Relaxed structures: RhCo3

The crystal structure of RhCo3 was changed from Cmmm to Pm-3m or P-6m2. The composition was held, and the atoms and the lattice relaxed within each structure's symmetry.

RhCo3 (Pm-3m), spin-polarized, relaxed in PBE (GPAW):
{"group": "Pm-3m", "cell": {"a": 3.632}, "sites": [["Co", "3c", 0, 0.5, 0.5], ["Rh", "1a", 0, 0, 0]]}
